Relaxed structures: Ga4AlN2As3

In Ga4AlN2As3, every As atom was replaced by P or Sb. Each began in the structure of Ga4AlN2As3, and the atoms and the lattice relaxed within its symmetry.

Ga4AlN2As3 (R3m), relaxed in r2SCAN+D4 (VASP):
{"group": "R3m", "cell": {"a": 3.656, "c": 45.383}, "sites": [["Al", "3a", 0, 0, 0.8128], ["As", "3a", 0, 0, 0.3507], ["As", "3a", 0, 0, 0.7591], ["As", "3a", 0, 0, 0.9425], ["Ga", "3a", 0, 0, 0.1992], ["Ga", "3a", 0, 0, 0.4039], ["Ga", "3a", 0, 0, 0.5867], ["Ga", "3a", 0, 0, 0.9953], ["N", "3a", 0, 0, 0.1561], ["N", "3a", 0, 0, 0.5438]]}

Ga4AlN2As3 (R3m), relaxed in LDA (SIESTA):
{"group": "R3m", "cell": {"a": 3.648, "c": 45.444}, "sites": [["Al", "3a", 0, 0, 0.1868], ["As", "3a", 0, 0, 0.0576], ["As", "3a", 0, 0, 0.2406], ["As", "3a", 0, 0, 0.6491], ["Ga", "3a", 0, 0, 0.0049], ["Ga", "3a", 0, 0, 0.4138], ["Ga", "3a", 0, 0, 0.5961], ["Ga", "3a", 0, 0, 0.8008], ["N", "3a", 0, 0, 0.4565], ["N", "3a", 0, 0, 0.8438]]}

Ga4AlN2P3 (R3m), relaxed in PBEsol (VASP):
{"group": "R3m", "cell": {"a": 3.568, "c": 44.226}, "sites": [["Al", "3a", 0, 0, 0.1891], ["Ga", "3a", 0, 0, 0.0039], ["Ga", "3a", 0, 0, 0.4111], ["Ga", "3a", 0, 0, 0.5968], ["Ga", "3a", 0, 0, 0.8007], ["N", "3a", 0, 0, 0.4553], ["N", "3a", 0, 0, 0.845], ["P", "3a", 0, 0, 0.0564], ["P", "3a", 0, 0, 0.2424], ["P", "3a", 0, 0, 0.6494]]}

Ga4AlN2P3 (R3m), relaxed in LDA (SIESTA):
{"group": "R3m", "cell": {"a": 3.553, "c": 44.07}, "sites": [["Al", "3a", 0, 0, 0.811], ["Ga", "3a", 0, 0, 0.1994], ["Ga", "3a", 0, 0, 0.4032], ["Ga", "3a", 0, 0, 0.5889], ["Ga", "3a", 0, 0, 0.9961], ["N", "3a", 0, 0, 0.155], ["N", "3a", 0, 0, 0.5446], ["P", "3a", 0, 0, 0.3506], ["P", "3a", 0, 0, 0.7577], ["P", "3a", 0, 0, 0.9435]]}

Ga4AlN2Sb3 (R3m), unstable to distortion according to a learned potential, relaxed in r2SCAN (VASP):
{"group": "R3m", "cell": {"a": 3.885, "c": 48.508}, "sites": [["Al", "3a", 0, 0, 0.1829], ["Ga", "3a", 0, 0, 0.0063], ["Ga", "3a", 0, 0, 0.4183], ["Ga", "3a", 0, 0, 0.5953], ["Ga", "3a", 0, 0, 0.8011], ["N", "3a", 0, 0, 0.4579], ["N", "3a", 0, 0, 0.8411], ["Sb", "3a", 0, 0, 0.0598], ["Sb", "3a", 0, 0, 0.2382], ["Sb", "3a", 0, 0, 0.6491]]}

Ga4AlN2Sb3 (R3m), unstable to distortion according to a learned potential, relaxed in PBEsol (VASP):
{"group": "R3m", "cell": {"a": 3.838, "c": 48.905}, "sites": [["Al", "3a", 0, 0, 0.1819], ["Ga", "3a", 0, 0, 0.0069], ["Ga", "3a", 0, 0, 0.4193], ["Ga", "3a", 0, 0, 0.5956], ["Ga", "3a", 0, 0, 0.8012], ["N", "3a", 0, 0, 0.4583], ["N", "3a", 0, 0, 0.841], ["Sb", "3a", 0, 0, 0.0598], ["Sb", "3a", 0, 0, 0.2373], ["Sb", "3a", 0, 0, 0.6488]]}

Ga4AlN2Sb3 (R3m), unstable to distortion according to a learned potential, relaxed in r2SCAN+D4 (VASP):
{"group": "R3m", "cell": {"a": 3.866, "c": 48.34}, "sites": [["Al", "3a", 0, 0, 0.8172], ["Ga", "3a", 0, 0, 0.1988], ["Ga", "3a", 0, 0, 0.4046], ["Ga", "3a", 0, 0, 0.5817], ["Ga", "3a", 0, 0, 0.9936], ["N", "3a", 0, 0, 0.1588], ["N", "3a", 0, 0, 0.5419], ["Sb", "3a", 0, 0, 0.351], ["Sb", "3a", 0, 0, 0.762], ["Sb", "3a", 0, 0, 0.9403]]}

Ga4AlN2Sb3 (R3m), unstable to distortion according to a learned potential, relaxed in LDA (SIESTA):
{"group": "R3m", "cell": {"a": 3.845, "c": 48.39}, "sites": [["Al", "3a", 0, 0, 0.1822], ["Ga", "3a", 0, 0, 0.0066], ["Ga", "3a", 0, 0, 0.4188], ["Ga", "3a", 0, 0, 0.5955], ["Ga", "3a", 0, 0, 0.8011], ["N", "3a", 0, 0, 0.4584], ["N", "3a", 0, 0, 0.8412], ["Sb", "3a", 0, 0, 0.0599], ["Sb", "3a", 0, 0, 0.2376], ["Sb", "3a", 0, 0, 0.6489]]}

Ga4AlN2P3 (R3m), held on the lattice of Ga4AlN2As3, relaxed in r2SCAN (VASP):
{"group": "R3m", "cell": {"a": 3.672, "c": 45.533}, "sites": [["Al", "3a", 0, 0, 0.1896], ["Ga", "3a", 0, 0, 0.0036], ["Ga", "3a", 0, 0, 0.4107], ["Ga", "3a", 0, 0, 0.5967], ["Ga", "3a", 0, 0, 0.8009], ["N", "3a", 0, 0, 0.4546], ["N", "3a", 0, 0, 0.8446], ["P", "3a", 0, 0, 0.0566], ["P", "3a", 0, 0, 0.2429], ["P", "3a", 0, 0, 0.6498]]}

Ga4AlN2P3 (R3m), held on the lattice of Ga4AlN2As3, relaxed in PBEsol (VASP):
{"group": "R3m", "cell": {"a": 3.659, "c": 45.644}, "sites": [["Al", "3a", 0, 0, 0.1893], ["Ga", "3a", 0, 0, 0.0038], ["Ga", "3a", 0, 0, 0.411], ["Ga", "3a", 0, 0, 0.5968], ["Ga", "3a", 0, 0, 0.8008], ["N", "3a", 0, 0, 0.4546], ["N", "3a", 0, 0, 0.8445], ["P", "3a", 0, 0, 0.0566], ["P", "3a", 0, 0, 0.2428], ["P", "3a", 0, 0, 0.6497]]}

Ga4AlN2P3 (R3m), held on the lattice of Ga4AlN2As3, relaxed in LDA (SIESTA):
{"group": "R3m", "cell": {"a": 3.648, "c": 45.441}, "sites": [["Al", "3a", 0, 0, 0.1893], ["Ga", "3a", 0, 0, 0.0038], ["Ga", "3a", 0, 0, 0.411], ["Ga", "3a", 0, 0, 0.5968], ["Ga", "3a", 0, 0, 0.8007], ["N", "3a", 0, 0, 0.4548], ["N", "3a", 0, 0, 0.8445], ["P", "3a", 0, 0, 0.0566], ["P", "3a", 0, 0, 0.2427], ["P", "3a", 0, 0, 0.6497]]}
